Relaxed structures: ZrSnSe4

One point defect at a time was put into ZrSnSe4: Zr vacancy; Sn-on-Zr antisite. The perfect cell has 36 atoms. Its lattice was held, and the atoms relaxed.

A neutral Zr vacancy in ZrSnSe4 (C2/m), 36-atom cell, relaxed in PBE+D3(BJ):
{"group": "C2/m", "cell": {"a": 13.872, "b": 11.308, "c": 13.386, "beta": 120.23}, "sites": [["Se", "4i", 0.1184, 0.5, 0.4314], ["Se", "4i", 0.1318, 0.5, 0.8974], ["Se", "4i", 0.1331, 0, 0.6592], ["Se", "4i", 0.1369, 0, 0.1398], ["Se", "8j", 0.1253, 0.3353, 0.1542], ["Se", "8j", 0.1315, 0.1735, 0.9006], ["Se", "8j", 0.1318, 0.1603, 0.4029], ["Se", "8j", 0.1416, 0.3222, 0.6319], ["Sn", "4i", 0.0021, 0, 0.2385], ["Sn", "8j", 0.0101, 0.3369, 0.7298], ["Zr", "2b", 0, 0.5, 0], ["Zr", "4g", 0, 0.173, 0], ["Zr", "4h", 0, 0.1575, 0.5]]}

A neutral Sn-on-Zr antisite in ZrSnSe4 (C2/m), 36-atom cell, relaxed in PBE+D3(BJ):
{"group": "C2/m", "cell": {"a": 13.872, "b": 11.308, "c": 13.386, "beta": 120.23}, "sites": [["Se", "4i", 0.1299, 0.5, 0.3995], ["Se", "4i", 0.1324, 0, 0.6501], ["Se", "4i", 0.1354, 0, 0.1454], ["Se", "4i", 0.1362, 0.5, 0.9076], ["Se", "8j", 0.13, 0.3335, 0.1502], ["Se", "8j", 0.133, 0.1646, 0.9036], ["Se", "8j", 0.133, 0.1691, 0.404], ["Se", "8j", 0.1347, 0.3302, 0.649], ["Sn", "2d", 0, 0.5, 0.5], ["Sn", "4i", 0.008, 0, 0.2496], ["Sn", "8j", 0.0069, 0.3331, 0.7509], ["Zr", "2b", 0, 0.5, 0], ["Zr", "4g", 0, 0.1681, 0], ["Zr", "4h", 0, 0.16, 0.5]]}
